Tetragonal YRhBi2 from first principles

The starting structure is a calculated one from the Alexandria database (agm002359561).

Method
r2SCAN: meta-GGA DFT (our DFT code), gave the structure
HSE06: hybrid DFT (our DFT code), at the r2SCAN geometry
PBEsol: plane-wave DFT (our DFT code), relaxed for itself
PET-MAD-S 1.6: machine-learned potential, relaxed for itself

Computing times, on virtual CPUs of a shared AMD EPYC server
Method | k-points | One run
r2SCAN (our DFT code) | 8×8×4 | 66 s on 1 CPU
r2SCAN (VASP) | 8×8×4 | not given
PBEsol (our DFT code) | 8×8×4 | 35 s on 1 CPU
r2SCAN-L (VASP) | 8×8×4 | not given
r2SCAN+SOC (our DFT code) | 8×8×4 | 73 s on 2 CPUs
HSE06 (our DFT code) | 8×8×4 | 58 s on 8 CPUs
PET-MAD-S 1.6 | n/a | under 1 s on 1 CPU
PBEsol+DMFT (w2dynamics) | 8×8×4 | not given
One run is the wall time to compute the 8-atom cell from scratch, at fixed geometry with those k-points, plus any analysis of its bands, orbitals and charges, which differs between methods. DMFT's k-points and times are for primitive cells, which can have fewer atoms, and one run covers its bands and all the iterations of its loop.

HSE06 tends to make a metal's bands too wide and its moments too large, so a GGA is often nearer to measurement. The density of states is a broadened average over interpolated bands, and can be 20% or more from the value at the Fermi level itself.

Structure
The crystal is tetragonal (P4/nmm). Its primitive cell in extended XYZ format, in Å:
8
Lattice="4.5625 0 0 0 4.5625 0 0 0 9.4924" pbc="T T T"
Y 2.281 0 2.155
Y 0 2.281 7.337
Rh 0 0 0
Rh 2.281 2.281 0
Bi 0 0 4.746
Bi 2.281 2.281 4.746
Bi 2.281 0 7.941
Bi 0 2.281 1.551

Properties
Property | Method and value
Formation energy (eV/atom) | r2SCAN gives −0.623, PBEsol gives −0.602, PET-MAD-S 1.6 gives −0.621
Volume per atom (Å³) | r2SCAN gives 24.70, PBEsol gives 23.83, PET-MAD-S 1.6 gives 24.60
Bulk modulus (GPa) | PBEsol gives 76, PET-MAD-S 1.6 gives 65
Density of states at E_F (states/eV per atom) | r2SCAN gives 0.66, HSE06 gives 0.51, PBEsol gives 0.64
Shear modulus (GPa) | PBEsol gives 29, PET-MAD-S 1.6 gives 23
Debye temperature from elasticity (K) | PBEsol gives 191, PET-MAD-S 1.6 gives 173
Highest phonon at Γ (cm⁻¹) | PBEsol gives 153, PET-MAD-S 1.6 gives 145

It has no band gap in r2SCAN. It has none in HSE06 either. Dynamical mean-field theory (PBEsol+DMFT in w2dynamics; U = 4.5 eV and J = 0.67 eV on Rh d) describes the paramagnet at 600 K. Such results depend on U and J. The paramagnet is a Fermi liquid. It has a mass enhancement of 1.1 and no large unscreened d moment.

Stability
At 0 K, PBEsol finds no imaginary vibration at the zone centre.